Relaxed structures: UO3

Shear strain was applied to UO3 between [100] and [010]. The strain is the decrease of the right angle between them, in hundredths of a radian. Only the atoms relaxed in the strained cells.

UO3 (P212121), relaxed in LDA+U:
{"group": "P2_12_12_1", "cell": {"a": 5.199, "b": 5.404, "c": 7.504}, "sites": [["O", "4a", 0.0355, 0.1439, 0.4096], ["O", "4a", 0.0785, 0.3787, 0.7496], ["O", "4a", 0.0876, 0.1291, 0.0757], ["U", "4a", 0.2165, 0.8834, 0.3198]]}

UO3 (P212121), relaxed in r2SCAN+SOC:
{"group": "P2_12_12_1", "cell": {"a": 5.213, "b": 5.471, "c": 7.483}, "sites": [["O", "4a", 0.0382, 0.1411, 0.4079], ["O", "4a", 0.0749, 0.3879, 0.7528], ["O", "4a", 0.0856, 0.132, 0.0731], ["U", "4a", 0.2168, 0.8783, 0.3147]]}

UO3 (P212121), +1.8% shear strain between [100] and [010], relaxed in r2SCAN (doubtful: two programs disagree under PBEsol):
{"group": "P2_1", "cell": {"a": 5.243, "b": 7.508, "c": 5.486, "beta": 91.03}, "sites": [["O", "2a", 0.1639, 0.926, 0.3637], ["O", "2a", 0.175, 0.2474, 0.1172], ["O", "2a", 0.2068, 0.5906, 0.3653], ["O", "2a", 0.2852, 0.9092, 0.8562], ["O", "2a", 0.3298, 0.252, 0.6163], ["O", "2a", 0.3352, 0.5743, 0.8737], ["U", "2a", 0.0297, 0.6837, 0.6218], ["U", "2a", 0.4634, 0.8169, 0.1189]]}

UO3 (P212121), +1.8% shear strain between [100] and [010], relaxed in PBEsol (doubtful: two programs disagree under PBEsol):
{"group": "P2_1", "cell": {"a": 5.197, "b": 7.422, "c": 5.471, "beta": 91.03}, "sites": [["O", "2a", 0.1665, 0.9274, 0.366], ["O", "2a", 0.183, 0.247, 0.1126], ["O", "2a", 0.2142, 0.5929, 0.3641], ["O", "2a", 0.2778, 0.9074, 0.856], ["O", "2a", 0.322, 0.2522, 0.6116], ["O", "2a", 0.3324, 0.5729, 0.8754], ["U", "2a", 0.0311, 0.6869, 0.6244], ["U", "2a", 0.462, 0.8133, 0.1218]]}

UO3 (P212121), +1.8% shear strain between [100] and [010], relaxed in LDA+U:
{"group": "P2_1", "cell": {"a": 5.2, "b": 7.501, "c": 5.404, "beta": 91.03}, "sites": [["O", "2a", 0.1614, 0.9242, 0.3664], ["O", "2a", 0.1739, 0.2499, 0.1218], ["O", "2a", 0.2102, 0.5903, 0.36], ["O", "2a", 0.2815, 0.91, 0.8521], ["O", "2a", 0.3318, 0.2489, 0.6206], ["O", "2a", 0.3372, 0.5758, 0.8752], ["U", "2a", 0.03, 0.6805, 0.6176], ["U", "2a", 0.4631, 0.8203, 0.1152]]}

UO3 (P212121), +3.6% shear strain between [100] and [010], relaxed in r2SCAN (doubtful: two programs disagree under PBEsol):
{"group": "P2_1", "cell": {"a": 5.243, "b": 7.508, "c": 5.486, "beta": 92.06}, "sites": [["O", "2a", 0.1635, 0.9258, 0.358], ["O", "2a", 0.1764, 0.2472, 0.1171], ["O", "2a", 0.2018, 0.5898, 0.3696], ["O", "2a", 0.2821, 0.9096, 0.8514], ["O", "2a", 0.3332, 0.2516, 0.6154], ["O", "2a", 0.3347, 0.5748, 0.8783], ["U", "2a", 0.0259, 0.6834, 0.6231], ["U", "2a", 0.4604, 0.8178, 0.1173]]}

UO3 (P212121), +3.6% shear strain between [100] and [010], relaxed in PBEsol (doubtful: two programs disagree under PBEsol):
{"group": "P2_1", "cell": {"a": 5.197, "b": 7.422, "c": 5.472, "beta": 92.06}, "sites": [["O", "2a", 0.1659, 0.9272, 0.3606], ["O", "2a", 0.1845, 0.2468, 0.1125], ["O", "2a", 0.2095, 0.5924, 0.3683], ["O", "2a", 0.2751, 0.9079, 0.8513], ["O", "2a", 0.3256, 0.2518, 0.6104], ["O", "2a", 0.3317, 0.5733, 0.8799], ["U", "2a", 0.0274, 0.6865, 0.6257], ["U", "2a", 0.4591, 0.8142, 0.1203]]}

UO3 (P212121), +3.6% shear strain between [100] and [010], relaxed in LDA+U:
{"group": "P2_1", "cell": {"a": 5.2, "b": 7.501, "c": 5.405, "beta": 92.06}, "sites": [["O", "2a", 0.1604, 0.9236, 0.3613], ["O", "2a", 0.1758, 0.2494, 0.1222], ["O", "2a", 0.2055, 0.5896, 0.3641], ["O", "2a", 0.2783, 0.9108, 0.8474], ["O", "2a", 0.3358, 0.2484, 0.6197], ["O", "2a", 0.3365, 0.5762, 0.8795], ["U", "2a", 0.0264, 0.6805, 0.6185], ["U", "2a", 0.46, 0.8215, 0.1137]]}

UO3 (P212121), +5.4% shear strain between [100] and [010], relaxed in r2SCAN (doubtful: two programs disagree under PBEsol):
{"group": "P2_1", "cell": {"a": 5.244, "b": 7.508, "c": 5.487, "beta": 93.09}, "sites": [["O", "2a", 0.163, 0.9253, 0.3517], ["O", "2a", 0.1775, 0.2471, 0.1167], ["O", "2a", 0.1962, 0.5884, 0.3742], ["O", "2a", 0.2797, 0.9102, 0.8458], ["O", "2a", 0.3339, 0.5756, 0.8828], ["O", "2a", 0.3374, 0.2512, 0.6144], ["U", "2a", 0.0218, 0.6827, 0.6245], ["U", "2a", 0.4578, 0.8194, 0.1153]]}

UO3 (P212121), +5.4% shear strain between [100] and [010], relaxed in PBEsol (doubtful: two programs disagree under PBEsol):
{"group": "P2_1", "cell": {"a": 5.198, "b": 7.422, "c": 5.473, "beta": 93.09}, "sites": [["O", "2a", 0.1651, 0.9266, 0.3545], ["O", "2a", 0.1853, 0.2467, 0.112], ["O", "2a", 0.2037, 0.5913, 0.3725], ["O", "2a", 0.273, 0.9087, 0.846], ["O", "2a", 0.3304, 0.2512, 0.609], ["O", "2a", 0.3311, 0.5739, 0.8841], ["U", "2a", 0.0234, 0.6858, 0.6269], ["U", "2a", 0.4565, 0.8158, 0.1185]]}

UO3 (P212121), +5.4% shear strain between [100] and [010], relaxed in LDA+U:
{"group": "P2_1", "cell": {"a": 5.201, "b": 7.501, "c": 5.406, "beta": 93.09}, "sites": [["O", "2a", 0.1592, 0.9228, 0.3555], ["O", "2a", 0.1772, 0.249, 0.1226], ["O", "2a", 0.2003, 0.5884, 0.3681], ["O", "2a", 0.2756, 0.9118, 0.8423], ["O", "2a", 0.3358, 0.577, 0.8836], ["O", "2a", 0.3404, 0.2478, 0.6189], ["U", "2a", 0.0225, 0.6801, 0.6193], ["U", "2a", 0.457, 0.823, 0.1119]]}

UO3 (P212121), +5.4% shear strain between [100] and [010], relaxed in r2SCAN+SOC:
{"group": "P2_1", "cell": {"a": 5.215, "b": 7.488, "c": 5.471, "beta": 93.09}, "sites": [["O", "2a", 0.1636, 0.9263, 0.3501], ["O", "2a", 0.1794, 0.2469, 0.1114], ["O", "2a", 0.197, 0.5898, 0.3727], ["O", "2a", 0.2795, 0.9087, 0.8432], ["O", "2a", 0.334, 0.5747, 0.8825], ["O", "2a", 0.335, 0.2519, 0.6097], ["U", "2a", 0.0217, 0.684, 0.6261], ["U", "2a", 0.4582, 0.8177, 0.1162]]}
